Relaxed structures: Sc2VAlO6

In Sc2VAlO6, one V atom in 4 was replaced by Mn, Zr or Sn. All runs used one cell of 40 atoms, in which the atoms and the lattice relaxed.

Sc2VAlO6 (R3), spin-polarized, relaxed in r2SCAN+rVV10:
{"group": "R3", "cell": {"a": 5.121, "c": 13.531}, "sites": [["Al", "3a", 0, 0, 0.211], ["O", "9b", 0.049, 0.3415, 0.2788], ["O", "9b", 0.0573, 0.6968, 0.783], ["Sc", "3a", 0, 0, 0.4977], ["Sc", "3a", 0, 0, 0.999], ["V", "3a", 0, 0, 0.7115]]}

Mn substituting for V in Sc2VAlO6 (R3), 1 in 4, spin-polarized, relaxed in r2SCAN:
{"group": "R3", "cell": {"a": 10.269, "c": 13.629}, "sites": [["Al", "3a", 0, 0, 0.7883], ["Al", "9b", 0.0025, 0.5005, 0.7887], ["Mn", "3a", 0, 0, 0.281], ["O", "9b", 0.0225, 0.852, 0.7223], ["O", "9b", 0.0247, 0.3527, 0.7199], ["O", "9b", 0.0274, 0.6797, 0.2198], ["O", "9b", 0.0302, 0.1895, 0.215], ["O", "9b", 0.1485, 0.6737, 0.7213], ["O", "9b", 0.1498, 0.4763, 0.2193], ["O", "9b", 0.1537, 0.0166, 0.8839], ["O", "9b", 0.168, 0.1464, 0.3916], ["Sc", "3a", 0, 0, 0.495], ["Sc", "3a", 0, 0, 0.999], ["Sc", "9b", 0.0023, 0.5004, 0.5012], ["Sc", "9b", 0.0029, 0.5025, 0.0011], ["V", "9b", 0.0026, 0.5019, 0.2889]]}

Mn substituting for V in Sc2VAlO6 (R3), 1 in 4, spin-polarized, relaxed in PBEsol:
{"group": "R3", "cell": {"a": 10.237, "c": 13.549}, "sites": [["Al", "3a", 0, 0, 0.7882], ["Al", "9b", 0.0013, 0.4996, 0.7887], ["Mn", "3a", 0, 0, 0.2807], ["O", "9b", 0.0238, 0.8525, 0.7216], ["O", "9b", 0.0251, 0.3524, 0.7192], ["O", "9b", 0.0269, 0.6777, 0.2201], ["O", "9b", 0.0303, 0.1889, 0.2152], ["O", "9b", 0.1485, 0.6735, 0.7214], ["O", "9b", 0.1498, 0.476, 0.219], ["O", "9b", 0.1549, 0.0177, 0.8841], ["O", "9b", 0.1671, 0.1464, 0.391], ["Sc", "3a", 0, 0, 0.4952], ["Sc", "3a", 0, 0, 0.9992], ["Sc", "9b", 0.0017, 0.5001, 0.5013], ["Sc", "9b", 0.0026, 0.5022, 0.001], ["V", "9b", 0.0021, 0.5018, 0.2903]]}

Mn substituting for V in Sc2VAlO6 (R3), 1 in 4, spin-polarized, relaxed in r2SCAN+rVV10:
{"group": "R3", "cell": {"a": 10.252, "c": 13.57}, "sites": [["Al", "3a", 0, 0, 0.7883], ["Al", "9b", 0.0022, 0.5005, 0.7887], ["Mn", "3a", 0, 0, 0.2815], ["O", "9b", 0.0231, 0.8524, 0.7221], ["O", "9b", 0.0246, 0.3529, 0.72], ["O", "9b", 0.0278, 0.6802, 0.2192], ["O", "9b", 0.0302, 0.1889, 0.2151], ["O", "9b", 0.1481, 0.6736, 0.7211], ["O", "9b", 0.1498, 0.4759, 0.2189], ["O", "9b", 0.154, 0.0173, 0.884], ["O", "9b", 0.1677, 0.146, 0.391], ["Sc", "3a", 0, 0, 0.4956], ["Sc", "3a", 0, 0, 0], ["Sc", "9b", 0.0021, 0.5003, 0.5019], ["Sc", "9b", 0.0029, 0.5024, 0.0014], ["V", "9b", 0.0024, 0.5016, 0.2888]]}

Zr substituting for V in Sc2VAlO6 (R3), 1 in 4, spin-polarized, relaxed in r2SCAN:
{"group": "R3", "cell": {"a": 10.328, "c": 13.72}, "sites": [["Al", "3a", 0, 0, 0.7903], ["Al", "9b", 0.1668, 0.8312, 0.1225], ["O", "9b", 0.0226, 0.354, 0.721], ["O", "9b", 0.0252, 0.6816, 0.2194], ["O", "9b", 0.0264, 0.1854, 0.218], ["O", "9b", 0.0273, 0.8579, 0.7206], ["O", "9b", 0.1484, 0.668, 0.7244], ["O", "9b", 0.1517, 0.0135, 0.8823], ["O", "9b", 0.1562, 0.4715, 0.2162], ["O", "9b", 0.162, 0.1496, 0.3903], ["Sc", "3a", 0, 0, 0.5061], ["Sc", "3a", 0, 0, 0.9988], ["Sc", "9b", 0.0039, 0.5026, 0.4965], ["Sc", "9b", 0.1709, 0.3456, 0.3335], ["V", "9b", 0.1685, 0.3373, 0.6219], ["Zr", "3a", 0, 0, 0.2867]]}

Zr substituting for V in Sc2VAlO6 (R3), 1 in 4, spin-polarized, relaxed in PBEsol:
{"group": "R3", "cell": {"a": 10.291, "c": 13.64}, "sites": [["Al", "3a", 0, 0, 0.7903], ["Al", "9b", 0.1661, 0.8308, 0.1223], ["O", "9b", 0.022, 0.3543, 0.7206], ["O", "9b", 0.0255, 0.6824, 0.2192], ["O", "9b", 0.0268, 0.1853, 0.2172], ["O", "9b", 0.0278, 0.8581, 0.7203], ["O", "9b", 0.1482, 0.6703, 0.7227], ["O", "9b", 0.1532, 0.0159, 0.8826], ["O", "9b", 0.1538, 0.4726, 0.2175], ["O", "9b", 0.1609, 0.1493, 0.3909], ["Sc", "3a", 0, 0, 0.5068], ["Sc", "3a", 0, 0, 0.998], ["Sc", "9b", 0.0047, 0.5022, 0.4966], ["Sc", "9b", 0.1714, 0.3456, 0.3337], ["V", "9b", 0.1678, 0.8317, 0.6232], ["Zr", "3a", 0, 0, 0.2868]]}

Zr substituting for V in Sc2VAlO6 (R3), 1 in 4, spin-polarized, relaxed in r2SCAN+rVV10:
{"group": "R3", "cell": {"a": 10.312, "c": 13.659}, "sites": [["Al", "3a", 0, 0, 0.7898], ["Al", "9b", 0.1668, 0.8311, 0.1225], ["O", "9b", 0.0225, 0.3543, 0.7209], ["O", "9b", 0.0254, 0.6822, 0.2194], ["O", "9b", 0.0263, 0.1854, 0.218], ["O", "9b", 0.0275, 0.8581, 0.7202], ["O", "9b", 0.1482, 0.6678, 0.7241], ["O", "9b", 0.1516, 0.0135, 0.8822], ["O", "9b", 0.1556, 0.4714, 0.2163], ["O", "9b", 0.1618, 0.1497, 0.3907], ["Sc", "3a", 0, 0, 0.507], ["Sc", "3a", 0, 0, 0.9989], ["Sc", "9b", 0.0039, 0.5025, 0.4965], ["Sc", "9b", 0.1708, 0.3452, 0.3341], ["V", "9b", 0.1688, 0.8312, 0.6217], ["Zr", "3a", 0, 0, 0.2867]]}

Sn substituting for V in Sc2VAlO6 (R3), 1 in 4, spin-polarized, relaxed in r2SCAN:
{"group": "R3", "cell": {"a": 10.317, "c": 13.681}, "sites": [["Al", "3a", 0, 0, 0.7901], ["Al", "9b", 0.1666, 0.8319, 0.1222], ["O", "9b", 0.0234, 0.3543, 0.7215], ["O", "9b", 0.0249, 0.1832, 0.2191], ["O", "9b", 0.0266, 0.6816, 0.2183], ["O", "9b", 0.0268, 0.8576, 0.7202], ["O", "9b", 0.1477, 0.6676, 0.7239], ["O", "9b", 0.1517, 0.0132, 0.8824], ["O", "9b", 0.1552, 0.4702, 0.2159], ["O", "9b", 0.1608, 0.1483, 0.3897], ["Sc", "3a", 0, 0, 0.5067], ["Sc", "3a", 0, 0, 0.9991], ["Sc", "9b", 0.0032, 0.503, 0.4972], ["Sc", "9b", 0.1698, 0.3448, 0.3335], ["Sn", "3a", 0, 0, 0.2891], ["V", "9b", 0.1686, 0.3373, 0.6219]]}

Sn substituting for V in Sc2VAlO6 (R3), 1 in 4, spin-polarized, relaxed in PBEsol:
{"group": "R3", "cell": {"a": 10.285, "c": 13.611}, "sites": [["Al", "3a", 0, 0, 0.7901], ["Al", "9b", 0.166, 0.8316, 0.1221], ["O", "9b", 0.023, 0.3545, 0.7212], ["O", "9b", 0.0251, 0.1841, 0.2182], ["O", "9b", 0.0268, 0.6824, 0.2182], ["O", "9b", 0.0275, 0.858, 0.7198], ["O", "9b", 0.1477, 0.6699, 0.7223], ["O", "9b", 0.153, 0.4713, 0.2171], ["O", "9b", 0.1531, 0.0158, 0.8826], ["O", "9b", 0.1602, 0.1487, 0.3906], ["Sc", "3a", 0, 0, 0.5074], ["Sc", "3a", 0, 0, 0.9983], ["Sc", "9b", 0.0045, 0.5032, 0.4971], ["Sc", "9b", 0.1703, 0.3453, 0.3336], ["Sn", "3a", 0, 0, 0.2887], ["V", "9b", 0.1679, 0.8316, 0.6232]]}

Sn substituting for V in Sc2VAlO6 (R3), 1 in 4, spin-polarized, relaxed in r2SCAN+rVV10:
{"group": "R3", "cell": {"a": 10.302, "c": 13.62}, "sites": [["Al", "3a", 0, 0, 0.7897], ["Al", "9b", 0.1667, 0.8319, 0.1222], ["O", "9b", 0.0235, 0.3545, 0.7213], ["O", "9b", 0.025, 0.1833, 0.219], ["O", "9b", 0.0267, 0.6819, 0.2183], ["O", "9b", 0.027, 0.8578, 0.7198], ["O", "9b", 0.1475, 0.6673, 0.7237], ["O", "9b", 0.1516, 0.0132, 0.8822], ["O", "9b", 0.1547, 0.4699, 0.2159], ["O", "9b", 0.1608, 0.1482, 0.3898], ["Sc", "3a", 0, 0, 0.5076], ["Sc", "3a", 0, 0, 0.9994], ["Sc", "9b", 0.0031, 0.503, 0.4972], ["Sc", "9b", 0.1697, 0.3445, 0.334], ["Sn", "3a", 0, 0, 0.2891], ["V", "9b", 0.1688, 0.3376, 0.6218]]}
